Relaxed structures: TiRh3

In TiRh3, one Ti atom in 8 was replaced by Sc, W or Bi. All runs used one cell of 32 atoms, in which the atoms and the lattice relaxed.

Sc substituting for Ti in TiRh3 (Pm-3m), 1 in 8, relaxed in r2SCAN:
{"group": "Pm-3m", "cell": {"a": 7.661}, "sites": [["Rh", "12i", 0, 0.2537, 0.2537], ["Rh", "12j", 0.2507, 0.2507, 0.5], ["Sc", "1a", 0, 0, 0], ["Ti", "1b", 0.5, 0.5, 0.5], ["Ti", "3c", 0, 0.5, 0.5], ["Ti", "3d", 0, 0, 0.5]]}

Sc substituting for Ti in TiRh3 (Pm-3m), 1 in 8, relaxed in PBEsol:
{"group": "Pm-3m", "cell": {"a": 7.618}, "sites": [["Rh", "12i", 0, 0.2535, 0.2535], ["Rh", "12j", 0.2506, 0.2506, 0.5], ["Sc", "1a", 0, 0, 0], ["Ti", "1b", 0.5, 0.5, 0.5], ["Ti", "3c", 0, 0.5, 0.5], ["Ti", "3d", 0, 0, 0.5]]}

Sc substituting for Ti in TiRh3 (Pm-3m), 1 in 8, relaxed in r2SCAN+SOC:
{"group": "Pm-3m", "cell": {"a": 7.661}, "sites": [["Rh", "12i", 0, 0.2537, 0.2537], ["Rh", "12j", 0.2507, 0.2507, 0.5], ["Sc", "1a", 0, 0, 0], ["Ti", "1b", 0.5, 0.5, 0.5], ["Ti", "3c", 0, 0.5, 0.5], ["Ti", "3d", 0, 0, 0.5]]}

Sc substituting for Ti in TiRh3 (Pm-3m), 1 in 8, relaxed in HSEsol:
{"group": "Pm-3m", "cell": {"a": 7.567}, "sites": [["Rh", "12i", 0, 0.2537, 0.2537], ["Rh", "12j", 0.2506, 0.2506, 0.5], ["Sc", "1a", 0, 0, 0], ["Ti", "1b", 0.5, 0.5, 0.5], ["Ti", "3c", 0, 0.5, 0.5], ["Ti", "3d", 0, 0, 0.5]]}

Sc substituting for Ti in TiRh3 (Pm-3m), 1 in 8, relaxed in HSE06:
{"group": "Pm-3m", "cell": {"a": 7.626}, "sites": [["Rh", "12i", 0, 0.2539, 0.2539], ["Rh", "12j", 0.2507, 0.2507, 0.5], ["Sc", "1a", 0, 0, 0], ["Ti", "1b", 0.5, 0.5, 0.5], ["Ti", "3c", 0, 0.5, 0.5], ["Ti", "3d", 0, 0, 0.5]]}

W substituting for Ti in TiRh3 (Pm-3m), 1 in 8, relaxed in r2SCAN:
{"group": "Pm-3m", "cell": {"a": 7.643}, "sites": [["Rh", "12i", 0, 0.2487, 0.2487], ["Rh", "12j", 0.2495, 0.2495, 0.5], ["Ti", "1b", 0.5, 0.5, 0.5], ["Ti", "3c", 0, 0.5, 0.5], ["Ti", "3d", 0, 0, 0.5], ["W", "1a", 0, 0, 0]]}

W substituting for Ti in TiRh3 (Pm-3m), 1 in 8, relaxed in PBEsol:
{"group": "Pm-3m", "cell": {"a": 7.602}, "sites": [["Rh", "12i", 0, 0.2489, 0.2489], ["Rh", "12j", 0.2496, 0.2496, 0.5], ["Ti", "1b", 0.5, 0.5, 0.5], ["Ti", "3c", 0, 0.5, 0.5], ["Ti", "3d", 0, 0, 0.5], ["W", "1a", 0, 0, 0]]}

W substituting for Ti in TiRh3 (Pm-3m), 1 in 8, relaxed in r2SCAN+SOC:
{"group": "Pm-3m", "cell": {"a": 7.644}, "sites": [["Rh", "12i", 0, 0.2487, 0.2487], ["Rh", "12j", 0.2495, 0.2495, 0.5], ["Ti", "1b", 0.5, 0.5, 0.5], ["Ti", "3c", 0, 0.5, 0.5], ["Ti", "3d", 0, 0, 0.5], ["W", "1a", 0, 0, 0]]}

W substituting for Ti in TiRh3 (Pm-3m), 1 in 8, relaxed in HSEsol:
{"group": "Pm-3m", "cell": {"a": 7.55}, "sites": [["Rh", "12i", 0, 0.2488, 0.2488], ["Rh", "12j", 0.2497, 0.2497, 0.5], ["Ti", "1b", 0.5, 0.5, 0.5], ["Ti", "3c", 0, 0.5, 0.5], ["Ti", "3d", 0, 0, 0.5], ["W", "1a", 0, 0, 0]]}

W substituting for Ti in TiRh3 (Pm-3m), 1 in 8, relaxed in HSE06:
{"group": "Pm-3m", "cell": {"a": 7.607}, "sites": [["Rh", "12i", 0, 0.2486, 0.2486], ["Rh", "12j", 0.2497, 0.2497, 0.5], ["Ti", "1b", 0.5, 0.5, 0.5], ["Ti", "3c", 0, 0.5, 0.5], ["Ti", "3d", 0, 0, 0.5], ["W", "1a", 0, 0, 0]]}

Bi substituting for Ti in TiRh3 (Pm-3m), 1 in 8, relaxed in r2SCAN:
{"group": "Pm-3m", "cell": {"a": 7.688}, "sites": [["Bi", "1a", 0, 0, 0], ["Rh", "12i", 0, 0.2564, 0.2564], ["Rh", "12j", 0.2512, 0.2512, 0.5], ["Ti", "1b", 0.5, 0.5, 0.5], ["Ti", "3c", 0, 0.5, 0.5], ["Ti", "3d", 0, 0, 0.5]]}

Bi substituting for Ti in TiRh3 (Pm-3m), 1 in 8, relaxed in PBEsol:
{"group": "Pm-3m", "cell": {"a": 7.646}, "sites": [["Bi", "1a", 0, 0, 0], ["Rh", "12i", 0, 0.2563, 0.2563], ["Rh", "12j", 0.2511, 0.2511, 0.5], ["Ti", "1b", 0.5, 0.5, 0.5], ["Ti", "3c", 0, 0.5, 0.5], ["Ti", "3d", 0, 0, 0.5]]}

Bi substituting for Ti in TiRh3 (Pm-3m), 1 in 8, relaxed in r2SCAN+SOC:
{"group": "Pm-3m", "cell": {"a": 7.688}, "sites": [["Bi", "1a", 0, 0, 0], ["Rh", "12i", 0, 0.2563, 0.2563], ["Rh", "12j", 0.2513, 0.2513, 0.5], ["Ti", "1b", 0.5, 0.5, 0.5], ["Ti", "3c", 0, 0.5, 0.5], ["Ti", "3d", 0, 0, 0.5]]}

Bi substituting for Ti in TiRh3 (Pm-3m), 1 in 8, relaxed in HSEsol:
{"group": "Pm-3m", "cell": {"a": 7.591}, "sites": [["Bi", "1a", 0, 0, 0], ["Rh", "12i", 0, 0.256, 0.256], ["Rh", "12j", 0.251, 0.251, 0.5], ["Ti", "1b", 0.5, 0.5, 0.5], ["Ti", "3c", 0, 0.5, 0.5], ["Ti", "3d", 0, 0, 0.5]]}

Bi substituting for Ti in TiRh3 (Pm-3m), 1 in 8, relaxed in HSE06:
{"group": "Pm-3m", "cell": {"a": 7.65}, "sites": [["Bi", "1a", 0, 0, 0], ["Rh", "12i", 0, 0.2561, 0.2561], ["Rh", "12j", 0.251, 0.251, 0.5], ["Ti", "1b", 0.5, 0.5, 0.5], ["Ti", "3c", 0, 0.5, 0.5], ["Ti", "3d", 0, 0, 0.5]]}
